Relaxed structures: Ba2Au6Ge3

Films of Ba2Au6Ge3 with (10-10) faces were cut to different thicknesses. Each has the bulk's composition, and bare surfaces. Indices refer to the conventional cell of the ordered crystal (P-62m). The in-plane lattice was held at the bulk's, and all atoms relaxed.

Ba2Au6Ge3 (P-62m), relaxed in PBEsol:
{"group": "P-62m", "cell": {"a": 7.877, "c": 4.566}, "sites": [["Au", "3f", 0, 0.6832, 0], ["Au", "3g", 0, 0.2033, 0.5], ["Ba", "2d", "1/3", "2/3", 0.5], ["Ge", "3f", 0, 0.3491, 0]]}

The (10-10) surface of Ba2Au6Ge3 (P-62m), 6.8 Å film, relaxed in r2SCAN:
11
Lattice="7.9642 0 0 0 4.6569 0 0 0 17.762" pbc="T T F"
Ba 7.928 0 6.493
Ge 2.639 2.329 6.464
Au 5.081 2.329 7.117
Au 3.143 0 7.431
Au 5.737 0 8.881
Au 1.506 2.327 8.881
Ge 6.943 2.328 8.881
Au 3.143 0 10.331
Au 5.081 2.329 10.645
Ba 7.928 0 11.269
Ge 2.639 2.329 11.298

The (10-10) surface of Ba2Au6Ge3 (P-62m), 6.8 Å film, relaxed in PBEsol:
11
Lattice="7.8767 0 0 0 4.566 0 0 0 17.762" pbc="T T F"
Ge 2.54 2.283 6.413
Ba 7.849 0 6.504
Au 4.963 2.283 7.207
Au 3.155 0 7.44
Au 5.67 0 8.881
Au 1.58 2.282 8.881
Ge 6.937 2.283 8.881
Au 3.155 0 10.322
Au 4.963 2.283 10.555
Ba 7.849 0 11.258
Ge 2.54 2.283 11.349

The (10-10) surface of Ba2Au6Ge3 (P-62m), 13.6 Å film, relaxed in r2SCAN:
22
Lattice="7.9642 0 0 0 4.6569 0 0 0 24.5832" pbc="T T F"
Ge 2.517 2.328 6.497
Ba 7.929 0 6.703
Au 3.457 0 6.82
Au 4.952 2.328 7.373
Au 1.336 2.328 8.824
Au 5.627 0 9.056
Ge 6.796 2.328 9.076
Au 2.856 0 9.749
Ge 2.841 2.328 10.943
Au 5.441 2.328 11.277
Ba 0.05 0 11.425
Ba 4.032 0 13.159
Au 1.459 2.328 13.306
Ge 6.823 2.328 13.64
Au 6.838 0 14.834
Au 1.645 0 15.527
Ge 2.814 2.328 15.507
Au 5.318 2.328 15.759
Au 0.97 2.328 17.21
Au 7.439 0 17.764
Ba 3.946 0 17.88
Ge 6.499 2.328 18.087

The (10-10) surface of Ba2Au6Ge3 (P-62m), 13.6 Å film, relaxed in PBEsol:
22
Lattice="7.8767 0 0 0 4.566 0 0 0 24.5832" pbc="T T F"
Ge 2.464 2.283 6.489
Ba 7.807 0 6.757
Au 3.448 0 6.875
Au 4.88 2.283 7.482
Au 1.357 2.283 8.828
Au 5.54 0 9.112
Ge 6.773 2.283 9.125
Au 2.812 0 9.728
Ge 2.801 2.283 10.977
Au 5.376 2.283 11.263
Ba 0.063 0 11.444
Ba 4.001 0 13.14
Au 1.438 2.283 13.32
Ge 6.739 2.283 13.606
Au 6.751 0 14.855
Au 1.601 0 15.472
Ge 2.835 2.283 15.459
Au 5.295 2.283 15.755
Au 0.942 2.283 17.101
Au 7.386 0 17.708
Ba 3.869 0 17.826
Ge 6.403 2.283 18.094

The (10-10) surface of Ba2Au6Ge3 (P-62m), 20.5 Å film, relaxed in r2SCAN:
33
Lattice="7.9642 0 0 0 4.6569 0 0 0 31.4044" pbc="T T F"
Ge 2.522 2.328 6.427
Ba 0.001 0 6.617
Au 3.462 0 6.741
Au 4.957 2.328 7.289
Au 1.356 2.328 8.753
Au 5.635 0 8.911
Ge 6.79 2.328 9.012
Au 2.903 0 9.73
Ge 2.784 2.328 10.952
Ba 0.067 0 11.238
Au 5.348 2.328 11.156
Ba 3.944 0 13.281
Au 1.404 2.328 13.363
Ge 6.674 2.328 13.426
Au 7.068 0 14.333
Au 1.635 0 15.702
Ge 2.695 2.328 15.702
Au 5.301 2.328 15.702
Au 7.068 0 17.072
Au 1.404 2.328 18.042
Ge 6.674 2.328 17.978
Ba 3.944 0 18.123
Ba 0.067 0 20.167
Au 5.348 2.328 20.248
Ge 2.784 2.328 20.452
Au 2.903 0 21.674
Ge 6.79 2.328 22.392
Au 5.635 0 22.493
Au 1.356 2.328 22.652
Au 4.957 2.328 24.115
Au 3.462 0 24.663
Ba 0.001 0 24.787
Ge 2.522 2.328 24.978

The (10-10) surface of Ba2Au6Ge3 (P-62m), 20.5 Å film, relaxed in PBEsol:
33
Lattice="7.8767 0 0 0 4.566 0 0 0 31.4044" pbc="T T F"
Ge 2.462 2.283 6.464
Ba 7.855 0 6.71
Au 3.437 0 6.869
Au 4.886 2.283 7.433
Au 1.39 2.283 8.82
Au 5.559 0 9.01
Ge 6.779 2.283 9.086
Au 2.88 0 9.776
Ge 2.708 2.283 11.064
Au 5.247 2.283 11.133
Ba 0.08 0 11.293
Ba 3.903 0 13.309
Ge 6.554 2.283 13.381
Au 1.344 2.283 13.466
Au 7.023 0 14.35
Au 1.607 0 15.702
Ge 2.752 2.283 15.702
Au 5.336 2.283 15.702
Au 7.023 0 17.054
Au 1.344 2.283 17.939
Ge 6.554 2.283 18.024
Ba 3.903 0 18.095
Ba 0.08 0 20.111
Ge 2.708 2.283 20.34
Au 5.247 2.283 20.271
Au 2.88 0 21.628
Ge 6.779 2.283 22.318
Au 5.559 0 22.395
Au 1.39 2.283 22.584
Au 4.886 2.283 23.972
Au 3.437 0 24.535
Ba 7.855 0 24.695
Ge 2.462 2.283 24.94
